Relaxed structures: V4WIr5

Films of V4WIr5 with (110) faces were cut to different thicknesses. Each has the bulk's composition, and bare surfaces. The in-plane lattice was held at the bulk's, and all atoms relaxed.

The (110) surface of V4WIr5 (P4/mmm), 3.9 Å film, relaxed in r2SCAN:
20
Lattice="18.4594 0 0 0 3.8791 0 0 0 14.9282" pbc="T T F"
V 3.715 1.94 6.353
V 14.745 1.94 6.353
Ir 2.163 0 6.569
Ir 5.225 0 6.555
Ir 9.23 0 6.599
Ir 13.234 0 6.555
Ir 16.296 0 6.569
W 0 1.94 6.691
V 7.338 1.94 6.683
V 11.121 1.94 6.683
W 0 0 8.237
V 7.338 0 8.246
V 11.121 0 8.246
Ir 9.23 1.94 8.33
Ir 2.163 1.94 8.359
Ir 5.225 1.94 8.373
Ir 13.234 1.94 8.373
Ir 16.296 1.94 8.359
V 3.715 0 8.576
V 14.745 0 8.576

The (110) surface of V4WIr5 (P4/mmm), 3.9 Å film, relaxed in PBEsol:
20
Lattice="18.4257 0 0 0 3.8565 0 0 0 14.9282" pbc="T T F"
V 3.701 1.928 6.355
V 14.725 1.928 6.355
Ir 2.141 0 6.577
Ir 5.227 0 6.565
Ir 9.213 0 6.622
Ir 13.198 0 6.565
Ir 16.285 0 6.577
W 0 1.928 6.678
V 7.295 1.928 6.681
V 11.13 1.928 6.681
W 0 0 8.25
V 7.295 0 8.247
V 11.13 0 8.247
Ir 9.213 1.928 8.306
Ir 2.141 1.928 8.351
Ir 5.227 1.928 8.363
Ir 13.198 1.928 8.363
Ir 16.285 1.928 8.351
V 3.701 0 8.574
V 14.725 0 8.574

The (110) surface of V4WIr5 (P4/mmm), 5.8 Å film, relaxed in r2SCAN:
30
Lattice="18.4594 0 0 0 3.8791 0 0 0 16.8565" pbc="T T F"
W 0 1.94 6.536
Ir 1.916 0 6.554
Ir 5.56 0 6.56
Ir 9.23 0 6.561
Ir 12.899 0 6.56
Ir 16.543 0 6.554
V 3.784 1.94 6.618
V 7.42 1.94 6.624
V 11.039 1.94 6.624
V 14.676 1.94 6.618
W 0 0 8.428
V 3.752 0 8.428
V 7.399 0 8.428
V 11.06 0 8.428
V 14.707 0 8.428
Ir 1.917 1.94 8.428
Ir 5.576 1.94 8.428
Ir 9.23 1.94 8.428
Ir 12.883 1.94 8.428
Ir 16.543 1.94 8.428
V 3.784 1.94 10.239
V 7.42 1.94 10.232
V 11.039 1.94 10.232
V 14.676 1.94 10.239
Ir 1.916 0 10.302
Ir 5.56 0 10.297
Ir 9.23 0 10.296
Ir 12.899 0 10.297
Ir 16.543 0 10.302
W 0 1.94 10.321

The (110) surface of V4WIr5 (P4/mmm), 5.8 Å film, relaxed in PBEsol:
30
Lattice="18.4257 0 0 0 3.8565 0 0 0 16.8565" pbc="T T F"
W 0 1.928 6.537
Ir 1.914 0 6.564
Ir 5.555 0 6.575
Ir 9.213 0 6.575
Ir 12.871 0 6.575
Ir 16.512 0 6.564
V 3.77 1.928 6.62
V 7.402 1.928 6.628
V 11.024 1.928 6.628
V 14.656 1.928 6.62
W 0 0 8.428
V 3.745 0 8.428
V 7.386 0 8.428
V 11.04 0 8.428
V 14.681 0 8.428
Ir 1.918 1.928 8.428
Ir 5.566 1.928 8.428
Ir 9.213 1.928 8.428
Ir 12.859 1.928 8.428
Ir 16.508 1.928 8.428
V 3.77 1.928 10.236
V 7.402 1.928 10.229
V 11.024 1.928 10.229
V 14.656 1.928 10.236
Ir 1.914 0 10.293
Ir 5.555 0 10.282
Ir 9.213 0 10.282
Ir 12.871 0 10.282
Ir 16.512 0 10.293
W 0 1.928 10.319

The (110) surface of V4WIr5 (P4/mmm), 7.7 Å film, relaxed in r2SCAN:
40
Lattice="18.4594 0 0 0 3.8791 0 0 0 18.7847" pbc="T T F"
Ir 9.23 0 6.547
W 0 1.94 6.517
Ir 2.022 0 6.552
Ir 5.651 0 6.557
Ir 12.808 0 6.557
Ir 16.437 0 6.552
V 3.707 1.94 6.593
V 7.359 1.94 6.607
V 11.1 1.94 6.607
V 14.753 1.94 6.593
W 0 0 8.291
V 7.421 0 8.448
V 11.039 0 8.448
Ir 1.929 1.94 8.436
Ir 5.587 1.94 8.431
Ir 9.23 1.94 8.414
Ir 12.872 1.94 8.431
Ir 16.53 1.94 8.436
V 3.766 0 8.45
V 14.693 0 8.45
Ir 1.929 0 10.348
Ir 16.53 0 10.348
V 3.766 1.94 10.335
V 7.421 1.94 10.336
V 11.039 1.94 10.336
V 14.693 1.94 10.335
Ir 5.587 0 10.353
Ir 9.23 0 10.37
Ir 12.872 0 10.353
W 0 1.94 10.494
V 3.707 0 12.192
V 7.359 0 12.178
V 11.1 0 12.178
V 14.753 0 12.192
Ir 2.022 1.94 12.233
Ir 5.651 1.94 12.227
Ir 9.23 1.94 12.238
Ir 12.808 1.94 12.227
Ir 16.437 1.94 12.233
W 0 0 12.267

The (110) surface of V4WIr5 (P4/mmm), 7.7 Å film, relaxed in PBEsol:
40
Lattice="18.4257 0 0 0 3.8565 0 0 0 18.7847" pbc="T T F"
W 0 1.928 6.533
Ir 1.998 0 6.563
Ir 5.591 0 6.576
Ir 9.213 0 6.572
Ir 12.834 0 6.576
Ir 16.427 0 6.563
V 3.745 1.928 6.618
V 7.372 1.928 6.622
V 11.053 1.928 6.622
V 14.681 1.928 6.618
W 0 0 8.314
V 7.4 0 8.446
V 11.026 0 8.446
Ir 1.924 1.928 8.436
Ir 5.575 1.928 8.441
Ir 9.213 1.928 8.432
Ir 12.851 1.928 8.441
Ir 16.501 1.928 8.436
V 3.75 0 8.46
V 14.676 0 8.46
Ir 1.924 0 10.349
Ir 5.575 0 10.344
Ir 12.851 0 10.344
Ir 16.501 0 10.349
V 3.75 1.928 10.325
V 7.4 1.928 10.339
V 11.026 1.928 10.339
V 14.676 1.928 10.325
Ir 9.213 0 10.353
W 0 1.928 10.471
V 3.745 0 12.167
V 7.372 0 12.162
V 11.053 0 12.162
V 14.681 0 12.167
Ir 1.998 1.928 12.222
Ir 5.591 1.928 12.209
Ir 9.213 1.928 12.213
Ir 12.834 1.928 12.209
Ir 16.427 1.928 12.222
W 0 0 12.251
